Relaxed structures: BiSbSe3

Biaxial strain was applied to a sheet of BiSbSe3 in its plane. Positive strain is tensile. Only the atoms relaxed in the strained cells.

A sheet of BiSbSe3, +4% biaxial strain in its plane, relaxed in PBEsol (GPAW):
5
Lattice="4.2108 0 0 -2.1054 3.6466 0 0 0 19.9237" pbc="T T F"
Se 2.105 1.216 6.652
Bi 0 2.431 8.175
Se 0 0 10.057
Sb 2.105 1.216 11.834
Se 0 2.431 13.276
